Relaxed structures: BaY2O4

One point defect at a time was put into BaY2O4: O vacancy (next to 3 Y); Y vacancy; H interstitial. The perfect cell has 28 atoms. Its lattice was held, and the atoms relaxed.

BaY2O4 (Cmcm), relaxed in r2SCAN+D3(BJ):
{"group": "Cmcm", "cell": {"a": 3.419, "b": 11.275, "c": 11.373}, "sites": [["Ba", "4c", 0, 0.1128, 0.25], ["O", "4a", 0, 0, 0], ["O", "4c", 0, 0.4401, 0.25], ["O", "8f", 0, 0.2611, 0.6025], ["Y", "8f", 0, 0.3658, 0.0708]]}

A neutral O vacancy (next to 3 Y) in BaY2O4 (Cmcm), 28-atom cell, spin-polarized, relaxed in r2SCAN:
27
Lattice="1.7145 5.6544 0 -6.8578 0 0 3.4289 0 11.4121" pbc="T T T"
O -0.006 0 0.003
O -1.709 5.65 0
Y -3.43 4.133 0.796
Y 0 4.135 0.814
O -5.142 2.702 1.171
O -1.717 2.703 1.175
O -3.431 4.997 2.829
Ba -3.423 1.269 2.862
Ba -0.005 1.277 2.856
O 0.002 4.966 2.859
O -1.733 2.72 4.559
O 1.736 2.704 4.564
Y -3.429 4.151 4.843
Y 0.001 4.131 4.907
O -0.015 0.021 5.643
O -3.415 0.01 5.68
Y -1.682 1.49 6.502
Y 1.683 1.47 6.521
O 0.007 2.935 6.873
O -1.712 0.709 8.545
O 1.71 0.685 8.564
Ba -1.701 4.394 8.58
Ba 1.698 4.38 8.601
O 0 2.938 10.254
O 3.428 2.954 10.255
Y -1.717 1.52 10.606
Y 1.716 1.513 10.615

A neutral O vacancy (next to 3 Y) in BaY2O4 (Cmcm), 28-atom cell, spin-polarized, relaxed in PBEsol:
27
Lattice="1.7013 5.6161 0 -6.8054 0 0 3.4027 0 11.315" pbc="T T T"
O -0.008 0.004 0.003
Y -3.405 4.108 0.782
Y 0 4.114 0.804
O -5.103 2.682 1.168
O -1.704 2.685 1.172
Ba -3.394 1.263 2.835
Ba -0.007 1.275 2.826
O 0.005 4.942 2.841
O -3.407 4.978 2.805
O -1.726 2.698 4.523
O 1.732 2.684 4.532
Y -3.399 4.133 4.786
Y 0.001 4.101 4.871
O -3.391 0.01 5.633
O -0.011 0.025 5.613
Y -1.661 1.461 6.436
Y 1.663 1.441 6.46
O 0.006 2.91 6.824
O -1.706 0.696 8.469
O 1.7 0.665 8.49
Ba -1.684 4.362 8.511
Ba 1.679 4.354 8.534
O -0.001 2.923 10.158
O 3.401 2.943 10.154
Y -1.706 1.508 10.52
Y 1.703 1.502 10.528
O 1.707 5.613 11.311

A neutral O vacancy (next to 3 Y) in BaY2O4 (Cmcm), 28-atom cell, spin-polarized, relaxed in r2SCAN+D3(BJ):
27
Lattice="1.7094 5.6376 0 -6.8377 0 0 3.4189 0 11.3725" pbc="T T T"
O -0.006 0.001 0.004
O -1.704 5.634 0.001
Y -3.42 4.122 0.793
Y 0 4.125 0.811
O -5.127 2.692 1.171
O -1.712 2.694 1.174
Ba -0.005 1.277 2.846
O -3.421 4.983 2.82
O 0.002 4.953 2.849
Ba -3.413 1.269 2.851
O -1.727 2.709 4.54
O 1.73 2.693 4.546
Y -3.419 4.14 4.828
Y 0.001 4.12 4.89
O -0.013 0.019 5.624
O -3.406 0.009 5.663
Y -1.679 1.485 6.48
Y 1.681 1.466 6.499
O 0.007 2.928 6.854
O -1.708 0.705 8.516
O 1.706 0.681 8.535
Ba -1.697 4.375 8.548
Ba 1.694 4.363 8.567
O -0.001 2.931 10.215
O 3.418 2.948 10.215
Y -1.712 1.514 10.57
Y 1.711 1.508 10.579

A neutral Y vacancy in BaY2O4 (Cmcm), 28-atom cell, spin-polarized, relaxed in r2SCAN:
27
Lattice="1.7145 5.6544 0 -6.8578 0 0 3.4289 0 11.4121" pbc="T T T"
Y 0.086 4.197 0.802
O -1.414 2.536 1.047
O -5.35 2.457 1.199
Ba -3.336 1.718 2.536
Ba 0.071 1.197 2.906
O -0.05 5.047 2.858
O -3.18 5.102 3.007
O 1.743 2.809 4.54
O -1.724 2.75 4.565
Y -0.031 4.188 4.9
Y -3.405 4.153 5.085
O 0.004 0.039 5.698
O -1.692 5.642 5.848
Y 1.713 1.548 6.48
Y -1.71 1.516 6.571
O -3.432 2.951 6.943
O 0.004 2.97 6.89
O 1.649 0.661 8.456
O -1.731 0.68 8.61
Ba -1.769 4.369 8.639
Ba 1.668 4.403 8.628
O -0.178 2.799 10.102
O 3.369 2.934 10.269
Y 1.678 1.435 10.5
Y -1.784 1.208 10.814
O 4.931 5.624 11.167
O 0.153 0.092 11.316

A neutral Y vacancy in BaY2O4 (Cmcm), 28-atom cell, spin-polarized, relaxed in PBEsol:
27
Lattice="1.7013 5.6161 0 -6.8054 0 0 3.4027 0 11.315" pbc="T T T"
Y -0.014 4.168 0.749
O -5.35 2.478 1.19
O -1.393 2.456 1.16
Ba -3.34 1.662 2.558
Ba 0.066 1.103 2.822
O -0.089 5.031 2.821
O -3.169 5.217 3.078
O -1.719 2.708 4.516
O 1.724 2.785 4.485
Y -0.033 4.127 4.863
Y -3.38 4.142 5.003
O -0.012 0.014 5.674
O -1.665 5.587 5.814
Y 1.708 1.52 6.412
Y -1.702 1.49 6.486
O 0.008 2.929 6.814
O -3.405 2.922 6.873
O 1.665 0.653 8.4
O -1.716 0.649 8.522
Ba 1.676 4.364 8.527
Ba -1.728 4.312 8.581
O -0.14 2.786 10.058
O 3.403 2.947 10.127
Y 1.682 1.497 10.432
Y -1.739 1.261 10.655
O 3.193 0.007 11.116
O 0.155 0.089 11.19

A neutral Y vacancy in BaY2O4 (Cmcm), 28-atom cell, spin-polarized, relaxed in r2SCAN+D3(BJ):
27
Lattice="1.7094 5.6376 0 -6.8377 0 0 3.4189 0 11.3725" pbc="T T T"
Y 0.082 4.187 0.801
O -1.413 2.527 1.05
O -5.331 2.456 1.198
Ba -3.326 1.713 2.533
O -0.059 5.037 2.85
Ba 0.073 1.19 2.893
O -3.168 5.075 2.979
O -1.717 2.738 4.546
O 1.737 2.798 4.518
Y -0.031 4.177 4.882
Y -3.394 4.144 5.061
O 0.005 0.039 5.675
O -1.689 5.627 5.822
Y -1.705 1.511 6.547
Y 1.709 1.544 6.455
O -3.422 2.946 6.919
O 0.004 2.966 6.871
O 1.644 0.659 8.426
O -1.727 0.68 8.581
Ba -1.764 4.353 8.611
Ba 1.663 4.387 8.601
O -0.176 2.799 10.08
O 3.363 2.924 10.23
Y 1.673 1.433 10.466
Y -1.777 1.203 10.78
O 4.919 5.607 11.133
O 0.152 0.083 11.275

A neutral H interstitial in BaY2O4 (Cmcm), 28-atom cell, relaxed in r2SCAN:
29
Lattice="1.7145 5.6544 0 -6.8578 0 0 3.4289 0 11.4121" pbc="T T T"
Y -3.441 4.134 0.817
Y -0.006 4.126 0.767
O -5.161 2.672 1.182
O -1.723 2.674 1.183
Ba -3.482 1.31 2.833
Ba -0.019 1.26 2.822
O -0.054 5.009 2.784
O -3.458 4.929 2.892
O -1.752 2.645 4.56
O 1.597 2.653 4.588
Y -0.128 4.165 4.702
Y -3.53 4.087 4.935
O 1.616 5.546 5.748
O -1.732 5.613 5.709
Y -1.777 1.418 6.488
Y 1.758 1.376 6.511
H 0.762 3.584 6.668
O -3.479 2.903 6.889
O 0.03 3.014 6.95
O -1.712 0.689 8.549
O 1.715 0.678 8.571
Ba -1.727 4.351 8.616
Ba 1.751 4.409 8.745
O 3.427 2.953 10.249
O -0.012 2.961 10.258
Y -1.724 1.497 10.621
Y 1.707 1.504 10.637
O 1.702 5.628 11.38
O 5.137 5.637 11.407

A neutral H interstitial in BaY2O4 (Cmcm), 28-atom cell, relaxed in PBEsol:
29
Lattice="1.7013 5.6161 0 -6.8054 0 0 3.4027 0 11.315" pbc="T T T"
Y -3.415 4.108 0.808
Y -0.007 4.101 0.759
O -5.122 2.653 1.18
O -1.711 2.655 1.182
Ba -3.459 1.302 2.81
Ba -0.019 1.253 2.796
O -0.055 4.993 2.759
O -3.432 4.91 2.869
O -1.743 2.624 4.513
O 1.582 2.633 4.543
Y -0.133 4.139 4.663
Y -3.507 4.059 4.896
O 1.601 5.5 5.706
O -1.72 5.574 5.661
Y -1.762 1.407 6.432
Y 1.743 1.363 6.456
H 0.787 3.563 6.593
O -3.454 2.882 6.839
O 0.036 2.999 6.895
O -1.701 0.671 8.478
O 1.702 0.659 8.501
Ba -1.713 4.321 8.541
Ba 1.736 4.377 8.67
O -0.012 2.942 10.165
O 3.401 2.935 10.155
Y -1.711 1.485 10.534
Y 1.693 1.492 10.551
O 1.688 5.588 11.281
O 5.097 5.599 11.312

A neutral H interstitial in BaY2O4 (Cmcm), 28-atom cell, relaxed in r2SCAN+D3(BJ):
29
Lattice="1.7094 5.6376 0 -6.8377 0 0 3.4189 0 11.3725" pbc="T T T"
Y -3.431 4.124 0.814
Y -0.006 4.116 0.764
O -5.146 2.664 1.181
O -1.719 2.665 1.183
Ba -3.473 1.309 2.824
Ba -0.019 1.26 2.813
O -0.054 4.998 2.774
O -3.447 4.916 2.882
O -1.748 2.634 4.54
O 1.592 2.643 4.57
Y -0.128 4.155 4.688
Y -3.519 4.076 4.918
O 1.612 5.53 5.729
O -1.728 5.594 5.689
Y -1.771 1.414 6.466
Y 1.751 1.368 6.487
H 0.769 3.563 6.642
O -3.471 2.897 6.871
O 0.029 3.006 6.925
O -1.707 0.685 8.519
O 1.709 0.675 8.542
Ba -1.723 4.336 8.584
Ba 1.745 4.392 8.711
O 3.417 2.946 10.21
O -0.012 2.954 10.218
Y -1.719 1.491 10.585
Y 1.701 1.498 10.601
O 1.696 5.612 11.342
O 5.122 5.621 11.368
